Relaxed structures: Te5Se

In Te5Se, one Te atom in 20 (site 3 of 3) was replaced by As, Sb or Bi. All runs used one cell of 24 atoms, in which the atoms and the lattice relaxed.

Te5Se (P2), relaxed in PBE (GPAW):
{"group": "P2", "cell": {"a": 5.805, "b": 4.52, "c": 7.668, "beta": 90.67}, "sites": [["Se", "1a", 0, 0.2257, 0], ["Te", "1b", 0, 0.7822, 0.5], ["Te", "2e", 0.3223, 0.8661, 0.1319], ["Te", "2e", 0.3392, 0.38, 0.6391]]}

Sb substituting for Te (site 3 of 3) in Te5Se (P2), 1 in 20, relaxed in PBE (GPAW):
24
Lattice="-5.7677 0 7.6223 5.7725 0 7.6231 -5.7701 9.0661 -0.0004" pbc="T T T"
Te -6.675 7.377 2.722
Te -0.895 2.774 2.753
Te -2.884 0.977 3.811
Te -2.884 5.497 3.811
Te -4.873 2.774 4.869
Te 0.973 2.769 4.903
Te -4.822 7.324 4.911
Te -1.004 0.63 6.583
Te -6.81 5.133 6.591
Te -1.041 5.225 6.614
Se -2.861 3.542 7.613
Se 2.866 3.542 7.632
Se -2.943 8.043 7.573
Se -8.593 8.043 7.671
Te 1.046 5.225 8.632
Te 1.009 0.63 8.663
Te -4.725 5.133 8.654
Te -4.555 0.603 8.811
Te -0.968 2.769 10.342
Te -6.714 7.324 10.333
Sb -2.881 0.855 11.434
Te -2.881 5.558 11.434
Te -4.861 7.377 12.522
Te -1.208 0.603 14.057

Bi substituting for Te (site 3 of 3) in Te5Se (P2), 1 in 20, relaxed in PBE (GPAW):
24
Lattice="-5.7955 0 7.6782 5.7747 0 7.6609 -5.7851 9.0746 0.0087" pbc="T T T"
Te -0.916 2.779 2.776
Te -6.706 7.369 2.751
Te -2.898 0.982 3.839
Te -2.898 5.457 3.839
Te -4.879 2.779 4.902
Te 0.923 2.821 4.942
Te -4.843 7.292 4.926
Te -1.013 0.642 6.627
Te -6.838 5.132 6.647
Te -1.063 5.261 6.68
Se -2.969 8.053 7.649
Se -2.866 3.565 7.684
Se 2.846 3.565 7.655
Se -8.622 8.053 7.708
Te 0.992 0.642 8.712
Te -4.753 5.132 8.71
Te 1.043 5.261 8.66
Te -4.588 0.585 8.824
Te -0.944 2.821 10.397
Te -6.748 7.292 10.431
Bi -2.908 0.836 11.509
Te -2.908 5.548 11.509
Te -4.885 7.369 12.605
Te -1.228 0.585 14.194
